Relaxed structures from a DFT study of Sn on C's site in SiC (F-43m)

They can include metastable forms and reference structures, such as a clean host or a free molecule. Learned potentials proposed many of the starting structures, and made any amorphous part.

A periodic cell (C35Si36Sn), relaxed in r2SCAN:
72
Lattice="0 -4.3567 8.7134 8.7134 0 4.3567 -4.3567 8.7134 0" pbc="T T T"
Sn 1.091 1.088 1.09
C -1.167 3.357 1.087
Si -2.227 4.41 2.187
Si 0.041 6.478 2.177
Si 2.408 -0.231 2.409
Si -0.221 2.419 2.404
C -1.154 1.098 3.347
C 3.353 1.093 3.343
C 1.098 3.353 3.338
C -1.092 5.443 3.287
C 3.264 5.437 3.262
C 1.092 7.606 3.264
C 1.086 -1.165 3.355
Si -0.001 0.008 4.369
Si 4.415 0.002 4.398
Si 2.19 2.199 4.356
Si 6.528 2.19 4.357
Si -0.003 4.387 4.408
Si 4.354 4.366 4.356
Si -2.178 6.494 4.416
Si 2.152 6.487 4.354
C 3.286 -1.086 5.449
C 1.092 1.123 5.414
C 3.279 3.277 5.45
C 5.414 5.477 5.449
C 5.481 1.101 5.473
C -1.095 3.272 5.456
C -3.277 5.418 5.481
C 1.094 5.44 5.455
C 3.189 7.555 5.45
Si -0.01 -2.177 6.526
Si 6.545 0.01 6.548
Si 2.187 0.052 6.482
Si -0.003 2.184 6.528
Si 4.371 2.195 6.537
Si -2.186 4.345 6.544
Si 2.183 4.355 6.541
Si 0.047 6.537 6.509
Si 4.339 6.538 6.546
C 1.087 -1.008 7.535
C -1.024 5.441 7.547
C 5.456 -1.082 7.62
C -1.09 1.092 7.614
C 3.281 1.098 7.607
C -3.277 3.182 7.557
C 1.091 3.258 7.617
C 5.438 3.284 7.638
C 3.259 5.444 7.636
Si 2.401 -1.946 8.482
Si 6.528 -2.174 8.71
Si 0 0.011 8.702
Si 4.404 0.038 8.7
Si -2.186 2.166 8.711
Si 2.18 2.167 8.699
Si -0.003 4.347 8.696
Si 4.343 4.356 8.726
Si 6.502 2.191 8.757
C 5.413 -3.269 9.771
C 7.615 -1.088 9.8
C 3.351 -1.017 9.797
C 1.117 1.055 9.792
C 5.447 1.09 9.8
C -1.015 3.181 9.799
C 3.25 3.254 9.793
Si 2.125 4.351 10.841
Si 4.369 -2.175 10.885
Si 2.193 -0.005 10.885
Si 6.534 0.004 10.89
Si 4.342 2.134 10.857
C 7.536 -3.266 11.9
C 5.445 -1.08 11.981
Si 4.123 4.134 12.843

A periodic cell (C35Si36Sn, charge +2), relaxed in r2SCAN:
72
Lattice="0 -4.3567 8.7134 8.7134 0 4.3567 -4.3567 8.7134 0" pbc="T T T"
Sn 1.156 1.131 1.147
C -1.181 3.357 1.077
Si -2.239 4.413 2.191
Si 0.057 6.465 2.179
Si 2.429 -0.288 2.43
Si -0.328 2.401 2.401
C 3.348 1.079 3.335
C 1.104 3.286 3.281
C -1.084 5.434 3.282
C 3.267 5.434 3.264
C 1.107 7.609 3.269
C 1.087 -1.177 3.364
C -1.178 1.085 3.365
Si 2.162 6.486 4.335
Si -0.002 0.001 4.378
Si 4.415 -0.007 4.402
Si 2.193 2.174 4.358
Si 6.5 2.201 4.364
Si -0.006 4.365 4.384
Si 4.354 4.353 4.359
Si -2.17 6.483 4.421
C 3.29 -1.095 5.449
C 1.089 1.118 5.413
C 3.276 3.265 5.442
C 1.132 5.434 5.43
C 5.411 5.472 5.448
C 5.471 1.099 5.472
C -1.094 3.264 5.455
C -3.275 5.415 5.48
C 3.249 7.623 5.471
Si 0 -2.163 6.505
Si 2.191 0.057 6.471
Si 0.001 2.179 6.531
Si 4.363 2.191 6.538
Si 2.196 4.342 6.539
Si -2.168 4.357 6.527
Si 0.064 6.533 6.491
Si 6.519 0.021 6.563
Si 4.357 6.525 6.561
C 1.082 -1.007 7.522
C -0.996 5.428 7.531
C 5.453 -1.09 7.62
C -1.095 1.092 7.615
C 3.279 1.092 7.611
C -3.259 3.261 7.633
C 1.098 3.254 7.615
C 5.433 3.279 7.638
C 3.259 5.444 7.631
Si 2.408 -1.958 8.389
Si 6.534 -2.175 8.708
Si 0 0.014 8.699
Si 4.384 0.024 8.696
Si -2.169 2.153 8.736
Si 2.183 2.164 8.698
Si 0.016 4.337 8.699
Si 4.346 4.36 8.723
Si 6.481 2.192 8.771
C 5.428 -3.268 9.779
C 3.316 -1.07 9.798
C 7.609 -1.088 9.8
C 1.123 1.05 9.789
C 5.425 1.091 9.836
C -0.998 3.17 9.802
C 3.256 3.262 9.802
Si 2.127 4.346 10.838
Si 4.372 -2.193 10.889
Si 2.187 -0.016 10.868
Si 6.531 -0.004 10.9
Si 4.322 2.14 10.864
C 7.568 -3.237 11.933
C 5.433 -1.086 11.976
Si 4.057 4.123 12.793

A periodic cell (C35Si36Sn, charge +2, atomic moments summing to 1.3 μB), relaxed in r2SCAN:
72
Lattice="0 -4.3567 8.7134 8.7134 0 4.3567 -4.3567 8.7134 0" pbc="T T T"
Sn 1.092 1.122 1.09
C -1.155 3.336 1.088
Si -2.232 4.405 2.192
Si 0.043 6.48 2.18
Si 2.446 -0.269 2.441
Si -0.281 2.41 2.451
C 1.077 -1.135 3.324
C 3.322 1.102 3.312
C 1.097 3.327 3.32
C -1.093 5.447 3.279
C 3.264 5.438 3.262
C 1.093 7.614 3.262
C -1.178 1.087 3.364
Si 2.151 6.485 4.341
Si -0.012 0.012 4.385
Si 4.412 -0.002 4.397
Si 2.181 2.195 4.372
Si 6.515 2.192 4.364
Si -0.008 4.385 4.403
Si 4.352 4.357 4.355
Si -2.172 6.497 4.412
C 3.284 -1.084 5.443
C 1.085 1.115 5.425
C 3.276 3.272 5.447
C 1.113 5.44 5.441
C 5.419 5.468 5.444
C 5.466 1.103 5.466
C -1.095 3.27 5.455
C -3.277 5.429 5.468
C 3.21 7.581 5.457
Si -0.001 -2.172 6.518
Si 2.191 0.052 6.488
Si -0.003 2.184 6.536
Si 4.362 2.195 6.539
Si -2.175 4.355 6.527
Si 2.189 4.351 6.539
Si 0.063 6.541 6.493
Si 4.342 6.522 6.541
Si 6.524 0.014 6.552
C -1.001 5.436 7.531
C 5.453 -1.084 7.62
C 1.088 -1.03 7.556
C -1.089 1.089 7.62
C 3.279 1.096 7.613
C -3.266 3.217 7.581
C 1.096 3.259 7.616
C 5.435 3.281 7.638
C 3.261 5.447 7.631
Si 2.457 -1.95 8.436
Si 6.536 -2.171 8.708
Si 0.002 0.013 8.709
Si 4.4 0.039 8.698
Si -2.184 2.153 8.713
Si 2.182 2.171 8.698
Si 0.021 4.354 8.69
Si 4.343 4.359 8.72
Si 6.483 2.194 8.771
C 5.429 -3.263 9.778
C 7.616 -1.09 9.806
C 3.337 -1.034 9.803
C 1.11 1.065 9.791
C 5.438 1.088 9.823
C -1.035 3.211 9.788
C 3.256 3.26 9.797
Si 2.132 4.348 10.839
Si 4.382 -2.171 10.882
Si 2.185 -0.002 10.881
Si 6.535 -0.001 10.898
Si 4.332 2.134 10.856
C 7.567 -3.255 11.931
C 5.445 -1.085 11.983
Si 4.089 4.098 12.813

A periodic cell (C35Si36Sn, charge +4), relaxed in r2SCAN:
72
Lattice="0 -4.3567 8.7134 8.7134 0 4.3567 -4.3567 8.7134 0" pbc="T T T"
Sn 1.098 1.171 1.101
C -1.139 3.315 1.089
Si -2.237 4.399 2.198
Si 0.048 6.478 2.184
Si 2.486 -0.316 2.48
Si -0.333 2.401 2.492
C 1.066 -1.104 3.291
C 3.283 1.112 3.275
C 1.098 3.3 3.298
C -1.094 5.45 3.272
C 3.264 5.437 3.262
C 1.093 7.622 3.26
C -1.201 1.077 3.379
Si 2.149 6.478 4.327
Si -0.021 0.015 4.398
Si 4.412 -0.009 4.399
Si 2.174 2.191 4.386
Si 6.505 2.194 4.369
Si 4.351 4.346 4.355
Si -0.015 4.38 4.398
Si -2.162 6.494 4.415
C 3.282 -1.082 5.439
C 1.077 1.109 5.435
C 3.273 3.267 5.444
C 1.129 5.437 5.427
C 5.423 5.458 5.438
C 5.452 1.107 5.458
C -1.097 3.268 5.454
C -3.277 5.439 5.457
C 3.235 7.608 5.464
Si 0.006 -2.167 6.51
Si 2.197 0.054 6.494
Si -0.003 2.185 6.543
Si 4.354 2.197 6.54
Si 2.195 4.348 6.537
Si -2.164 4.366 6.514
Si 0.079 6.542 6.479
Si 4.346 6.508 6.536
Si 6.506 0.017 6.554
C -0.978 5.433 7.516
C 5.452 -1.085 7.62
C 1.087 -1.047 7.576
C -1.089 1.088 7.626
C 3.278 1.096 7.617
C -3.254 3.257 7.611
C 1.099 3.261 7.616
C 5.433 3.277 7.639
C 3.264 5.45 7.626
Si 2.501 -1.954 8.397
Si 6.545 -2.168 8.705
Si 0.003 0.016 8.713
Si 4.396 0.041 8.693
Si -2.183 2.142 8.716
Si 2.182 2.176 8.695
Si 0.041 4.36 8.685
Si 4.342 4.363 8.713
Si 6.466 2.196 8.784
C 5.444 -3.255 9.785
C 7.617 -1.091 9.81
C 3.321 -1.048 9.806
C 1.104 1.076 9.789
C 5.428 1.086 9.844
C -1.059 3.243 9.778
C 3.261 3.266 9.799
Si 2.136 4.343 10.834
Si 4.393 -2.167 10.879
Si 2.177 0.001 10.876
Si 6.536 -0.005 10.907
Si 4.316 2.131 10.851
C 7.604 -3.241 11.967
C 5.445 -1.09 11.985
Si 4.051 4.059 12.779

A periodic cell (C35Si36Sn, charge +4, atomic moments summing to 1.3 μB), relaxed in r2SCAN:
72
Lattice="0 -4.3567 8.7134 8.7134 0 4.3567 -4.3567 8.7134 0" pbc="T T T"
Sn 1.13 1.12 1.127
C -1.15 3.334 1.075
Si -2.243 4.413 2.197
Si 0.052 6.474 2.183
Si 2.462 -0.315 2.461
Si -0.33 2.468 2.457
C 1.076 -1.145 3.329
C -1.148 1.088 3.33
C 3.308 1.094 3.301
C 1.105 3.295 3.288
C -1.089 5.443 3.278
C 3.266 5.435 3.264
C 1.098 7.616 3.267
Si 2.147 6.479 4.333
Si -0.004 0.007 4.389
Si 4.41 -0.009 4.399
Si 2.184 2.183 4.378
Si 6.5 2.194 4.363
Si 4.352 4.347 4.356
Si -0.017 4.383 4.402
Si -2.17 6.488 4.419
C 3.281 -1.088 5.448
C 1.08 1.116 5.428
C 3.272 3.268 5.443
C 1.119 5.437 5.444
C 5.419 5.462 5.44
C 5.457 1.104 5.461
C -1.095 3.27 5.458
C -3.278 5.428 5.467
C 3.247 7.616 5.466
Si 0 -2.168 6.502
Si 6.512 0.02 6.546
Si 2.196 0.066 6.479
Si -0.003 2.186 6.542
Si 4.357 2.196 6.537
Si 2.195 4.344 6.543
Si -2.178 4.361 6.519
Si 0.064 6.549 6.495
Si 4.352 6.51 6.548
C 5.456 -1.084 7.621
C 1.077 -1.027 7.559
C -1.093 1.092 7.619
C 3.276 1.097 7.616
C -3.255 3.252 7.617
C 1.094 3.263 7.618
C 5.436 3.278 7.635
C -1.028 5.436 7.566
C 3.262 5.446 7.628
Si 2.46 -1.892 8.385
Si 6.545 -2.172 8.707
Si 0 0.031 8.705
Si 4.395 0.039 8.687
Si -2.177 2.143 8.722
Si 2.18 2.176 8.698
Si 0.032 4.349 8.704
Si 4.343 4.361 8.717
Si 6.481 2.204 8.77
C 5.441 -3.259 9.785
C 3.304 -1.066 9.81
C 7.616 -1.086 9.802
C 1.112 1.069 9.789
C 5.44 1.086 9.829
C -1.03 3.205 9.79
C 3.261 3.264 9.8
Si 4.321 2.13 10.848
Si 2.132 4.34 10.836
Si 4.388 -2.183 10.887
Si 2.179 0.007 10.875
Si 6.539 -0.007 10.903
C 7.594 -3.239 11.956
C 5.44 -1.088 11.979
Si 4.045 4.066 12.766

A periodic cell (C35Si36Sn, charge -2), relaxed in r2SCAN:
72
Lattice="0 -4.3567 8.7134 8.7134 0 4.3567 -4.3567 8.7134 0" pbc="T T T"
Sn 1.087 1.074 1.085
C -1.17 3.354 1.079
Si -2.227 4.399 2.19
Si 0.031 6.482 2.184
Si 2.421 -0.255 2.421
Si -0.234 2.42 2.406
C 1.072 -1.168 3.345
C -1.156 1.09 3.349
C 3.343 1.094 3.34
C 1.098 3.343 3.33
C -1.097 5.438 3.281
C 3.259 5.43 3.256
C 1.086 7.602 3.259
Si 2.186 2.199 4.344
Si 6.53 2.194 4.343
Si 4.343 4.352 4.342
Si 2.152 6.491 4.336
Si -0.011 -0.002 4.357
Si 4.402 -0.011 4.383
Si -0.012 4.374 4.392
Si -2.179 6.503 4.398
C 3.277 -1.09 5.445
C 1.088 1.116 5.414
C 3.272 3.271 5.447
C 1.089 5.436 5.446
C 5.408 5.469 5.445
C 5.48 1.094 5.467
C -1.099 3.266 5.452
C -3.28 5.415 5.471
C 3.187 7.545 5.451
Si -0.017 -2.176 6.528
Si 2.184 0.037 6.491
Si 6.548 -0.002 6.55
Si -0.012 2.185 6.532
Si 4.365 2.195 6.537
Si -2.187 4.336 6.545
Si 2.179 4.345 6.541
Si 0.037 6.542 6.507
Si 4.331 6.537 6.547
C 1.075 -1.02 7.535
C -1.032 5.434 7.535
C 5.451 -1.087 7.612
C -1.096 1.084 7.609
C 3.274 1.097 7.602
C -3.276 3.179 7.551
C 1.085 3.254 7.613
C 5.433 3.275 7.632
C 3.253 5.436 7.631
Si 2.407 -1.944 8.467
Si 6.522 -2.174 8.698
Si -0.009 -0.002 8.693
Si 4.391 0.028 8.685
Si -2.188 2.168 8.698
Si 2.176 2.171 8.687
Si 6.5 2.192 8.748
Si -0.02 4.336 8.684
Si 4.335 4.345 8.712
C 5.402 -3.275 9.766
C 7.61 -1.095 9.794
C 3.344 -1.021 9.793
C 1.113 1.053 9.789
C 5.439 1.086 9.794
C -1.024 3.17 9.787
C 3.247 3.25 9.783
Si 2.125 4.338 10.844
Si 4.356 -2.171 10.888
Si 2.191 -0.018 10.885
Si 6.532 -0.01 10.891
Si 4.332 2.138 10.859
C 7.534 -3.266 11.891
C 5.44 -1.088 11.976
Si 4.099 4.109 12.819

A periodic cell (C35Si36Sn, charge -1, atomic moments summing to 0.2 μB), relaxed in r2SCAN:
72
Lattice="0 -4.3567 8.7134 8.7134 0 4.3567 -4.3567 8.7134 0" pbc="T T T"
Sn 1.091 1.093 1.091
C -1.166 3.357 1.085
Si -2.223 4.406 2.191
Si 0.038 6.484 2.184
Si 2.418 -0.24 2.418
Si -0.223 2.419 2.405
C 3.351 1.097 3.345
C 1.101 3.35 3.336
C -1.091 5.443 3.286
C 3.264 5.436 3.262
C 1.092 7.607 3.264
C 1.082 -1.163 3.352
C -1.152 1.096 3.35
Si 2.155 6.492 4.348
Si -0.003 0.006 4.366
Si 4.411 -0.002 4.393
Si 2.191 2.202 4.353
Si 6.532 2.195 4.353
Si -0.005 4.382 4.402
Si 4.351 4.361 4.352
Si -2.175 6.502 4.408
C 1.093 1.122 5.417
C 5.414 5.475 5.45
C 3.284 -1.086 5.45
C 5.483 1.1 5.473
C -1.094 3.272 5.457
C 3.278 3.277 5.451
C -3.276 5.419 5.478
C 1.094 5.441 5.453
C 3.191 7.553 5.453
Si -0.011 -2.174 6.53
Si 2.188 0.046 6.49
Si -0.004 2.188 6.533
Si 4.37 2.198 6.54
Si -2.184 4.343 6.547
Si 2.183 4.353 6.544
Si 0.045 6.543 6.512
Si 4.338 6.54 6.549
Si 6.549 0.006 6.552
C 1.083 -1.012 7.538
C -1.026 5.44 7.544
C 5.456 -1.082 7.619
C -1.09 1.091 7.614
C 3.28 1.101 7.607
C -3.275 3.184 7.557
C 1.091 3.259 7.617
C 5.439 3.282 7.637
C 3.259 5.442 7.636
Si 2.405 -1.944 8.48
Si 6.528 -2.171 8.707
Si -0.002 0.007 8.7
Si 4.4 0.035 8.695
Si -2.184 2.17 8.707
Si 2.181 2.172 8.695
Si -0.009 4.344 8.693
Si 4.342 4.353 8.722
Si 6.504 2.194 8.755
C 5.41 -3.269 9.772
C 7.616 -1.089 9.8
C 3.35 -1.016 9.798
C 1.118 1.057 9.793
C 5.446 1.091 9.8
C -1.017 3.179 9.795
C 3.251 3.255 9.791
Si 2.128 4.347 10.846
Si 4.365 -2.17 10.89
Si 2.195 -0.009 10.888
Si 6.536 0 10.893
Si 4.34 2.139 10.861
C 7.538 -3.264 11.898
C 5.445 -1.081 11.981
Si 4.115 4.126 12.836

A periodic cell (C35Si36Sn, charge +1, atomic moments summing to 0.7 μB), relaxed in r2SCAN:
72
Lattice="0 -4.3567 8.7134 8.7134 0 4.3567 -4.3567 8.7134 0" pbc="T T T"
Sn 1.117 1.109 1.113
C -1.175 3.358 1.082
Si -2.233 4.414 2.19
Si 0.049 6.473 2.179
Si 2.421 -0.26 2.422
Si -0.277 2.411 2.403
C 3.35 1.087 3.339
C 1.098 3.322 3.311
C -1.088 5.441 3.285
C 3.265 5.437 3.263
C 1.1 7.609 3.267
C 1.086 -1.169 3.36
C -1.167 1.094 3.356
Si 2.159 6.49 4.346
Si -0.002 0.007 4.374
Si 4.415 -0.001 4.4
Si 2.19 2.189 4.356
Si 6.513 2.198 4.361
Si -0.004 4.379 4.397
Si 4.353 4.362 4.357
Si -2.174 6.491 4.419
C 3.289 -1.088 5.449
C 1.09 1.122 5.414
C 3.277 3.273 5.445
C 1.114 5.439 5.443
C 5.412 5.477 5.449
C 5.476 1.102 5.472
C -1.095 3.27 5.455
C -3.277 5.418 5.481
C 3.216 7.59 5.459
Si -0.005 -2.168 6.515
Si 2.189 0.057 6.477
Si -0.001 2.183 6.53
Si 4.367 2.195 6.538
Si -2.177 4.353 6.535
Si 2.189 4.351 6.539
Si 0.056 6.537 6.5
Si 6.531 0.018 6.555
Si 4.348 6.534 6.554
C 1.085 -1.006 7.528
C -1.011 5.436 7.538
C 5.454 -1.084 7.621
C -1.093 1.094 7.615
C 3.28 1.098 7.609
C -3.27 3.221 7.591
C 1.094 3.258 7.616
C 5.435 3.284 7.638
C 3.259 5.446 7.633
Si 2.404 -1.951 8.434
Si 6.53 -2.173 8.709
Si 0 0.015 8.701
Si 4.393 0.033 8.698
Si -2.177 2.162 8.723
Si 2.181 2.168 8.699
Si 0.007 4.344 8.697
Si 4.344 4.36 8.725
Si 6.491 2.194 8.765
C 5.42 -3.267 9.775
C 7.612 -1.086 9.801
C 3.332 -1.042 9.796
C 1.12 1.055 9.79
C 5.435 1.093 9.819
C -1.006 3.177 9.8
C 3.253 3.26 9.798
Si 2.127 4.351 10.841
Si 4.369 -2.182 10.886
Si 2.189 -0.008 10.877
Si 6.532 0.002 10.895
Si 4.334 2.141 10.863
C 7.551 -3.251 11.916
C 5.438 -1.081 11.978
Si 4.092 4.136 12.821

A periodic cell (C35Si36Sn, charge +3, atomic moments summing to 0.7 μB), relaxed in r2SCAN:
72
Lattice="0 -4.3567 8.7134 8.7134 0 4.3567 -4.3567 8.7134 0" pbc="T T T"
Sn 1.129 1.145 1.133
C -1.163 3.337 1.085
Si -2.238 4.404 2.194
Si 0.052 6.469 2.181
Si 2.452 -0.307 2.445
Si -0.327 2.399 2.443
C 1.077 -1.145 3.329
C 3.311 1.091 3.3
C 1.099 3.296 3.294
C -1.09 5.441 3.278
C 3.266 5.433 3.263
C 1.1 7.613 3.264
C -1.19 1.081 3.371
Si 2.154 6.48 4.33
Si -0.013 0.007 4.387
Si 4.41 -0.01 4.396
Si 2.181 2.182 4.372
Si 6.504 2.196 4.368
Si 4.353 4.348 4.357
Si -0.011 4.373 4.392
Si -2.168 6.489 4.416
C 3.286 -1.089 5.443
C 1.083 1.111 5.423
C 3.274 3.264 5.441
C 1.13 5.435 5.43
C 5.417 5.463 5.443
C 5.459 1.101 5.462
C -1.095 3.265 5.455
C -3.275 5.426 5.469
C 3.242 7.613 5.467
Si 0.006 -2.167 6.509
Si 2.194 0.054 6.483
Si -0.001 2.18 6.537
Si 4.359 2.192 6.538
Si 2.195 4.343 6.538
Si -2.165 4.361 6.521
Si 0.072 6.537 6.485
Si 4.351 6.513 6.548
Si 6.511 0.019 6.557
C -0.986 5.43 7.525
C 5.454 -1.088 7.62
C 1.088 -1.03 7.55
C -1.091 1.086 7.62
C 3.279 1.093 7.614
C -3.255 3.255 7.621
C 1.099 3.255 7.615
C 5.432 3.277 7.639
C 3.261 5.444 7.629
Si 2.458 -1.957 8.395
Si 6.54 -2.174 8.707
Si 0.002 0.011 8.707
Si 4.391 0.032 8.694
Si -2.175 2.143 8.724
Si 2.183 2.168 8.697
Si 0.031 4.346 8.692
Si 4.344 4.359 8.719
Si 6.474 2.193 8.776
C 5.438 -3.264 9.783
C 3.321 -1.059 9.802
C 7.614 -1.092 9.806
C 1.114 1.06 9.789
C 5.428 1.087 9.84
C -1.024 3.199 9.79
C 3.259 3.262 9.801
Si 2.134 4.341 10.838
Si 4.383 -2.181 10.883
Si 2.182 -0.009 10.873
Si 6.535 -0.007 10.903
Si 4.32 2.132 10.857
C 7.591 -3.243 11.955
C 5.44 -1.091 11.98
Si 4.058 4.084 12.788

A periodic cell (C35Si36Sn, charge +3, atomic moments summing to 2 μB), relaxed in r2SCAN:
72
Lattice="0 -4.3567 8.7134 8.7134 0 4.3567 -4.3567 8.7134 0" pbc="T T T"
Sn 1.091 1.082 1.091
C -1.14 3.323 1.079
Si -2.234 4.403 2.194
Si 0.045 6.476 2.183
Si 2.461 -0.282 2.459
Si -0.278 2.463 2.455
C 1.08 -1.142 3.323
C -1.132 1.086 3.321
C 3.326 1.096 3.318
C 1.105 3.319 3.315
C -1.09 5.44 3.279
C 3.266 5.431 3.263
C 1.092 7.608 3.265
Si 2.146 6.476 4.343
Si 0 0.004 4.386
Si 4.415 -0.009 4.401
Si 2.188 2.187 4.379
Si 6.511 2.182 4.357
Si 4.353 4.348 4.354
Si -0.012 4.385 4.411
Si -2.171 6.487 4.415
C 3.281 -1.091 5.449
C 1.084 1.111 5.43
C 3.275 3.268 5.448
C 5.423 5.458 5.441
C 5.467 1.098 5.465
C -1.094 3.267 5.457
C -3.278 5.423 5.465
C 1.103 5.433 5.455
C 3.217 7.575 5.453
Si -0.007 -2.181 6.509
Si 6.525 0.006 6.539
Si 2.195 0.055 6.485
Si -0.003 2.182 6.54
Si 4.362 2.191 6.537
Si -2.188 4.348 6.524
Si 2.19 4.345 6.544
Si 0.056 6.544 6.503
Si 4.346 6.511 6.54
C 5.457 -1.087 7.621
C 1.079 -1.039 7.566
C -1.09 1.087 7.619
C 3.278 1.092 7.615
C -3.267 3.209 7.578
C 1.091 3.259 7.619
C 5.44 3.273 7.634
C -1.045 5.434 7.574
C 3.264 5.442 7.629
Si 2.455 -1.898 8.43
Si 6.541 -2.177 8.707
Si 0.001 0.024 8.707
Si 4.404 0.039 8.691
Si -2.184 2.146 8.712
Si 2.18 2.172 8.698
Si 0.023 4.348 8.702
Si 4.342 4.353 8.717
Si 6.492 2.197 8.762
C 5.431 -3.265 9.778
C 7.62 -1.091 9.801
C 3.323 -1.046 9.809
C 1.109 1.066 9.791
C 5.451 1.08 9.811
C -1.039 3.208 9.79
C 3.258 3.254 9.795
Si 4.334 2.126 10.847
Si 2.13 4.34 10.835
Si 4.388 -2.18 10.887
Si 2.184 0.008 10.883
Si 6.541 -0.007 10.898
C 7.565 -3.261 11.925
C 5.447 -1.089 11.981
Si 4.074 4.08 12.79

A periodic cell (C71Si72Sn), relaxed in r2SCAN:
144
Lattice="-8.7134 -6.535 6.535 -8.7134 -6.535 -6.535 8.7134 -6.535 6.535" pbc="T T T"
Si -6.305 -6.769 -4.125
C -7.625 -7.707 -3.184
C -5.365 -5.448 -3.184
Si -8.716 -10.9 -2.166
Si -10.881 -8.711 -2.179
Si -8.714 -6.539 -2.161
Si -6.534 -8.767 -2.124
Si -4.308 -6.543 -2.125
C -9.811 -11.982 -1.082
C -5.435 -11.983 -1.081
C -11.971 -9.795 -1.097
C -7.625 -9.837 -1.054
C -3.267 -9.802 -1.089
C -9.799 -7.629 -1.08
C -5.441 -7.635 -1.075
C -3.241 -5.447 -1.057
Si -8.717 -13.058 0.016
Si -10.897 -10.891 -0.001
Si -6.528 -10.907 0.016
Si -2.188 -10.89 0
Si -8.715 -8.726 0.009
Si -4.352 -8.715 0.008
Si 0 -8.7 -0.001
Si -6.539 -6.544 0.004
Si -2.163 -6.532 0.015
Si -4.369 -4.372 0.007
Si -2.224 -2.232 -0.003
C -9.81 -14.156 1.091
C -5.435 -14.156 1.092
C -11.984 -11.983 1.091
C -7.623 -11.983 1.091
C -3.261 -11.983 1.092
Sn 1.09 -11.985 1.091
C -9.81 -9.81 1.091
C -5.435 -9.81 1.092
C -1.168 -9.72 1.091
C -7.623 -7.636 1.091
C -3.291 -7.595 1.091
C 1.091 -7.625 1.091
C -5.466 -5.447 1.092
C -1.067 -5.448 1.091
C -3.291 -3.3 1.091
C 1.09 -3.271 1.092
C -1.168 -1.174 1.092
Si -8.716 -15.24 2.174
Si -10.897 -13.075 2.183
Si -6.529 -13.058 2.167
Si -2.187 -13.074 2.184
Si -13.058 -10.891 2.183
Si -8.717 -10.907 2.167
Si -4.349 -10.891 2.184
Si -10.894 -8.716 2.175
Si -6.53 -8.725 2.174
Si -2.225 -8.663 2.187
Si 2.182 -8.7 2.183
Si -8.707 -6.545 2.179
Si -4.37 -6.524 2.176
Si 0.007 -6.535 2.188
Si -2.163 -4.364 2.167
Si 2.174 -4.361 2.188
Si -0.001 -2.196 2.183
Si -0.228 -10.662 2.411
C -7.625 -14.129 3.237
C -7.62 -9.837 3.237
C -3.242 -5.449 3.24
C -11.971 -14.171 3.279
C -3.266 -14.163 3.272
C -9.81 -11.983 3.264
C -5.435 -11.983 3.265
C -11.979 -9.802 3.272
C -3.274 -9.794 3.28
C -9.804 -7.636 3.258
C -5.446 -7.629 3.264
C -1.091 -7.614 3.28
C 3.267 -7.619 3.273
C 1.09 -5.448 3.281
C -1.087 -3.276 3.272
C 3.272 -3.282 3.28
C -1.167 -11.983 3.352
C 1.093 -9.723 3.35
Si -6.534 -15.199 4.307
Si -8.716 -13.066 4.348
Si -6.53 -10.9 4.349
Si -8.711 -8.767 4.308
Si -6.532 -6.54 4.344
Si -4.308 -4.353 4.308
Si -10.881 -15.254 4.362
Si -4.351 -13.066 4.359
Si -10.894 -10.899 4.358
Si -2.224 -10.887 4.411
Si 2.181 -10.891 4.373
Si -4.365 -8.712 4.363
Si 0.002 -8.664 4.411
Si 4.349 -8.719 4.355
Si -2.181 -6.531 4.36
Si 2.183 -6.531 4.37
Si 4.362 -4.364 4.36
C -7.624 -16.259 5.366
C -9.8 -14.154 5.445
C -5.44 -14.149 5.438
C -7.623 -11.983 5.437
C 1.091 -11.982 5.449
C -9.805 -9.817 5.439
C -5.446 -9.812 5.446
C -7.621 -7.707 5.368
C -3.267 -7.628 5.446
C 5.439 -7.636 5.438
C -5.365 -5.448 5.366
C -3.29 -11.983 5.479
C -1.091 -9.794 5.461
C 3.267 -9.802 5.455
C 1.092 -7.593 5.482
Si -6.304 -17.197 6.307
Si -8.94 -6.768 6.309
Si -4.307 -15.199 6.531
Si -6.539 -13.07 6.529
Si -2.163 -13.059 6.542
Si -8.707 -10.896 6.529
Si 0.006 -10.886 6.539
Si -6.533 -8.731 6.535
Si -2.181 -8.715 6.543
Si 2.183 -8.705 6.544
Si -4.345 -6.54 6.535
Si 4.365 -6.54 6.535
Si -4.369 -10.899 6.55
C -5.364 -16.256 7.626
C -3.241 -14.131 7.627
C -5.466 -11.983 7.626
C -1.066 -11.983 7.627
C -3.241 -9.835 7.626
C 1.09 -9.794 7.627
C -5.365 -7.71 7.626
Si -4.369 -13.067 8.703
Si -2.164 -10.907 8.71
Si 2.174 -10.886 8.714
Si -4.308 -8.767 8.722
Si 4.362 -8.715 8.71
C -3.291 -11.982 9.774
C 1.09 -11.983 9.804
C -1.087 -9.802 9.798
C 3.273 -9.795 9.793
Si -2.224 -13.078 10.842
Si -0.001 -10.892 10.879
C -1.168 -11.983 11.902
